Relaxed structures: Cu2In3

One point defect at a time was put into Cu2In3: Cu vacancy; In vacancy (6-fold site). The perfect cell has 30 atoms. Its lattice was held, and the atoms relaxed.

A neutral Cu vacancy in Cu2In3 (P-3m1), 30-atom cell, relaxed in r2SCAN:
{"group": "P31m", "cell": {"a": 7.795, "c": 10.975}, "sites": [["Cu", "1a", 0, 0, 0.4145], ["Cu", "2b", "1/3", "2/3", 0.4261], ["Cu", "2b", "1/3", "2/3", 0.927], ["Cu", "3c", 0, 0.6578, 0.0758], ["Cu", "3c", 0, 0.6625, 0.5777], ["In", "1a", 0, 0, 0.162], ["In", "1a", 0, 0, 0.6795], ["In", "2b", "1/3", "2/3", 0.1775], ["In", "2b", "1/3", "2/3", 0.6786], ["In", "3c", 0, 0.3205, 0.997], ["In", "3c", 0, 0.3298, 0.5007], ["In", "3c", 0, 0.6677, 0.3234], ["In", "3c", 0, 0.6742, 0.8262]]}

A neutral Cu vacancy in Cu2In3 (P-3m1), 30-atom cell, relaxed in PBEsol:
{"group": "P31m", "cell": {"a": 7.744, "c": 10.934}, "sites": [["Cu", "1a", 0, 0, 0.4146], ["Cu", "2b", "1/3", "2/3", 0.4274], ["Cu", "2b", "1/3", "2/3", 0.9285], ["Cu", "3c", 0, 0.6561, 0.0751], ["Cu", "3c", 0, 0.662, 0.5768], ["In", "1a", 0, 0, 0.1621], ["In", "1a", 0, 0, 0.6794], ["In", "2b", "1/3", "2/3", 0.1782], ["In", "2b", "1/3", "2/3", 0.6794], ["In", "3c", 0, 0.3189, 0.9963], ["In", "3c", 0, 0.3294, 0.5009], ["In", "3c", 0, 0.6678, 0.3231], ["In", "3c", 0, 0.6736, 0.8258]]}

A neutral In vacancy (6-fold site) in Cu2In3 (P-3m1), 30-atom cell, relaxed in r2SCAN:
{"group": "P-31m", "cell": {"a": 7.795, "c": 10.975}, "sites": [["Cu", "6k", 0, 0.3288, 0.5777], ["Cu", "6k", 0, 0.3337, 0.0717], ["In", "1b", 0, 0, 0.5], ["In", "2c", "1/3", "2/3", 0], ["In", "2d", "1/3", "2/3", 0.5], ["In", "6k", 0, 0.3124, 0.8289], ["In", "6k", 0, 0.3456, 0.3205]]}

A neutral In vacancy (6-fold site) in Cu2In3 (P-3m1), 30-atom cell, relaxed in PBEsol:
{"group": "P-31m", "cell": {"a": 7.744, "c": 10.934}, "sites": [["Cu", "6k", 0, 0.3286, 0.5766], ["Cu", "6k", 0, 0.3314, 0.0703], ["In", "1b", 0, 0, 0.5], ["In", "2c", "1/3", "2/3", 0], ["In", "2d", "1/3", "2/3", 0.5], ["In", "6k", 0, 0.3117, 0.828], ["In", "6k", 0, 0.3469, 0.3201]]}
